Relaxed structures: FeSe

In a sheet of FeSe, every Se atom was replaced by S or Te. Each began in the structure of FeSe, and the atoms and the in-plane lattice relaxed within its symmetry.

A sheet of FeSe, relaxed in PBEsol (CP2K) (doubtful):
4
Lattice="3.6241 0 0 0 3.6241 0 0 0 15.8078" pbc="T T F"
Se 0 1.812 6.497
Fe 0 0 7.904
Fe 1.812 1.812 7.904
Se 1.812 0 9.31

A sheet of FeS, relaxed in PBE (VASP):
4
Lattice="3.5913 0 0 0 3.5913 0 0 0 15.6662" pbc="T T F"
S 0 1.796 6.615
Fe 0 0 7.833
Fe 1.796 1.796 7.833
S 1.796 0 9.051

A sheet of FeTe, spin-polarized, relaxed in PBE (VASP):
4
Lattice="3.6174 0 0 0 3.6174 0 0 0 15.951" pbc="T T F"
Te 0 1.809 6.139
Fe 0 0 7.976
Fe 1.809 1.809 7.976
Te 1.809 0 9.812

A sheet of FeTe, spin-polarized, relaxed in PBEsol (CP2K) (doubtful):
4
Lattice="3.5446 0 0 0 3.5446 0 0 0 15.951" pbc="T T F"
Te 0 1.772 6.043
Fe 0 0 7.976
Fe 1.772 1.772 7.976
Te 1.772 0 9.908

A sheet of FeTe, held on the lattice of FeSe, spin-polarized, relaxed in PBE (VASP):
4
Lattice="3.6785 0 0 0 3.6785 0 0 0 15.8078" pbc="T T F"
Te 0 1.839 6.094
Fe 0 0 7.904
Fe 1.839 1.839 7.904
Te 1.839 0 9.714
